Relaxed structures: Pb5Ge11

Biaxial strain was applied to Pb5Ge11 in the (0001) plane. Positive strain is tensile. The atoms and the rest of the lattice relaxed, so that the only stress is the imposed one.

Pb5Ge11 (P3m1), +1% biaxial strain in the (0001) plane, relaxed in r2SCAN (VASP):
{"group": "P3m1", "cell": {"a": 4.326, "c": 28.346}, "sites": [["Ge", "1a", 0, 0, 0.0098], ["Ge", "1a", 0, 0, 0.2554], ["Ge", "1a", 0, 0, 0.5197], ["Ge", "1a", 0, 0, 0.7644], ["Ge", "1c", "2/3", "1/3", 0.142], ["Ge", "1c", "2/3", "1/3", 0.2296], ["Ge", "1c", "2/3", "1/3", 0.3878], ["Ge", "1c", "2/3", "1/3", 0.6512], ["Ge", "1c", "2/3", "1/3", 0.7388], ["Ge", "1c", "2/3", "1/3", 0.8965], ["Ge", "1c", "2/3", "1/3", 0.9841], ["Pb", "1a", 0, 0, 0.1068], ["Pb", "1a", 0, 0, 0.3525], ["Pb", "1a", 0, 0, 0.6159], ["Pb", "1a", 0, 0, 0.8613], ["Pb", "1c", "2/3", "1/3", 0.4843]]}

Pb5Ge11 (P3m1), +1% biaxial strain in the (0001) plane, relaxed in PBEsol (GPAW):
{"group": "P3m1", "cell": {"a": 4.308, "c": 28.249}, "sites": [["Ge", "1a", 0, 0, 0.0099], ["Ge", "1a", 0, 0, 0.2553], ["Ge", "1a", 0, 0, 0.5196], ["Ge", "1a", 0, 0, 0.7643], ["Ge", "1c", "2/3", "1/3", 0.1422], ["Ge", "1c", "2/3", "1/3", 0.23], ["Ge", "1c", "2/3", "1/3", 0.3877], ["Ge", "1c", "2/3", "1/3", 0.6512], ["Ge", "1c", "2/3", "1/3", 0.7391], ["Ge", "1c", "2/3", "1/3", 0.8965], ["Ge", "1c", "2/3", "1/3", 0.9845], ["Pb", "1a", 0, 0, 0.1067], ["Pb", "1a", 0, 0, 0.3522], ["Pb", "1a", 0, 0, 0.6157], ["Pb", "1a", 0, 0, 0.861], ["Pb", "1c", "2/3", "1/3", 0.484]]}

Pb5Ge11 (P3m1), +2% biaxial strain in the (0001) plane, relaxed in r2SCAN (VASP):
{"group": "P3m1", "cell": {"a": 4.369, "c": 28.228}, "sites": [["Ge", "1a", 0, 0, 0.0097], ["Ge", "1a", 0, 0, 0.2553], ["Ge", "1a", 0, 0, 0.5192], ["Ge", "1a", 0, 0, 0.7641], ["Ge", "1c", "2/3", "1/3", 0.1418], ["Ge", "1c", "2/3", "1/3", 0.2299], ["Ge", "1c", "2/3", "1/3", 0.3876], ["Ge", "1c", "2/3", "1/3", 0.6508], ["Ge", "1c", "2/3", "1/3", 0.7389], ["Ge", "1c", "2/3", "1/3", 0.8962], ["Ge", "1c", "2/3", "1/3", 0.9842], ["Pb", "1a", 0, 0, 0.1071], ["Pb", "1a", 0, 0, 0.353], ["Pb", "1a", 0, 0, 0.616], ["Pb", "1a", 0, 0, 0.8615], ["Pb", "1c", "2/3", "1/3", 0.4846]]}

Pb5Ge11 (P3m1), +2% biaxial strain in the (0001) plane, relaxed in PBEsol (GPAW):
{"group": "P3m1", "cell": {"a": 4.351, "c": 28.073}, "sites": [["Ge", "1a", 0, 0, 0.0096], ["Ge", "1a", 0, 0, 0.2551], ["Ge", "1a", 0, 0, 0.5191], ["Ge", "1a", 0, 0, 0.7639], ["Ge", "1c", "2/3", "1/3", 0.1418], ["Ge", "1c", "2/3", "1/3", 0.2305], ["Ge", "1c", "2/3", "1/3", 0.3875], ["Ge", "1c", "2/3", "1/3", 0.6507], ["Ge", "1c", "2/3", "1/3", 0.7394], ["Ge", "1c", "2/3", "1/3", 0.8961], ["Ge", "1c", "2/3", "1/3", 0.9847], ["Pb", "1a", 0, 0, 0.1071], ["Pb", "1a", 0, 0, 0.3528], ["Pb", "1a", 0, 0, 0.616], ["Pb", "1a", 0, 0, 0.8613], ["Pb", "1c", "2/3", "1/3", 0.4845]]}

Pb5Ge11 (P3m1), +3% biaxial strain in the (0001) plane, relaxed in r2SCAN (VASP):
{"group": "P3m1", "cell": {"a": 4.412, "c": 28.12}, "sites": [["Ge", "1a", 0, 0, 0.0095], ["Ge", "1a", 0, 0, 0.2552], ["Ge", "1a", 0, 0, 0.5188], ["Ge", "1a", 0, 0, 0.7638], ["Ge", "1c", "2/3", "1/3", 0.1416], ["Ge", "1c", "2/3", "1/3", 0.2302], ["Ge", "1c", "2/3", "1/3", 0.3873], ["Ge", "1c", "2/3", "1/3", 0.6504], ["Ge", "1c", "2/3", "1/3", 0.739], ["Ge", "1c", "2/3", "1/3", 0.8959], ["Ge", "1c", "2/3", "1/3", 0.9844], ["Pb", "1a", 0, 0, 0.1075], ["Pb", "1a", 0, 0, 0.3534], ["Pb", "1a", 0, 0, 0.6162], ["Pb", "1a", 0, 0, 0.8618], ["Pb", "1c", "2/3", "1/3", 0.4849]]}

Pb5Ge11 (P3m1), +3% biaxial strain in the (0001) plane, relaxed in PBEsol (GPAW):
{"group": "P3m1", "cell": {"a": 4.393, "c": 27.925}, "sites": [["Ge", "1a", 0, 0, 0.0094], ["Ge", "1a", 0, 0, 0.2547], ["Ge", "1a", 0, 0, 0.5188], ["Ge", "1a", 0, 0, 0.7634], ["Ge", "1c", "2/3", "1/3", 0.1416], ["Ge", "1c", "2/3", "1/3", 0.2309], ["Ge", "1c", "2/3", "1/3", 0.3871], ["Ge", "1c", "2/3", "1/3", 0.6504], ["Ge", "1c", "2/3", "1/3", 0.7398], ["Ge", "1c", "2/3", "1/3", 0.8957], ["Ge", "1c", "2/3", "1/3", 0.9849], ["Pb", "1a", 0, 0, 0.1076], ["Pb", "1a", 0, 0, 0.3531], ["Pb", "1a", 0, 0, 0.6163], ["Pb", "1a", 0, 0, 0.8616], ["Pb", "1c", "2/3", "1/3", 0.4848]]}

Pb5Ge11 (P3m1), +3% biaxial strain in the (0001) plane, other dimensions held, relaxed in r2SCAN (VASP):
{"group": "P3m1", "cell": {"a": 4.412, "c": 28.469}, "sites": [["Ge", "1a", 0, 0, 0.0097], ["Ge", "1a", 0, 0, 0.2554], ["Ge", "1a", 0, 0, 0.5191], ["Ge", "1a", 0, 0, 0.7641], ["Ge", "1c", "2/3", "1/3", 0.1418], ["Ge", "1c", "2/3", "1/3", 0.2298], ["Ge", "1c", "2/3", "1/3", 0.3875], ["Ge", "1c", "2/3", "1/3", 0.6507], ["Ge", "1c", "2/3", "1/3", 0.7387], ["Ge", "1c", "2/3", "1/3", 0.8961], ["Ge", "1c", "2/3", "1/3", 0.9841], ["Pb", "1a", 0, 0, 0.1073], ["Pb", "1a", 0, 0, 0.3531], ["Pb", "1a", 0, 0, 0.616], ["Pb", "1a", 0, 0, 0.8617], ["Pb", "1c", "2/3", "1/3", 0.4847]]}

Pb5Ge11 (P3m1), +3% biaxial strain in the (0001) plane, other dimensions held, relaxed in PBEsol (GPAW):
{"group": "P3m1", "cell": {"a": 4.393, "c": 28.409}, "sites": [["Ge", "1a", 0, 0, 0.0097], ["Ge", "1a", 0, 0, 0.2552], ["Ge", "1a", 0, 0, 0.5191], ["Ge", "1a", 0, 0, 0.7639], ["Ge", "1c", "2/3", "1/3", 0.1419], ["Ge", "1c", "2/3", "1/3", 0.2302], ["Ge", "1c", "2/3", "1/3", 0.3875], ["Ge", "1c", "2/3", "1/3", 0.6507], ["Ge", "1c", "2/3", "1/3", 0.7391], ["Ge", "1c", "2/3", "1/3", 0.8961], ["Ge", "1c", "2/3", "1/3", 0.9844], ["Pb", "1a", 0, 0, 0.1072], ["Pb", "1a", 0, 0, 0.3529], ["Pb", "1a", 0, 0, 0.616], ["Pb", "1a", 0, 0, 0.8614], ["Pb", "1c", "2/3", "1/3", 0.4846]]}
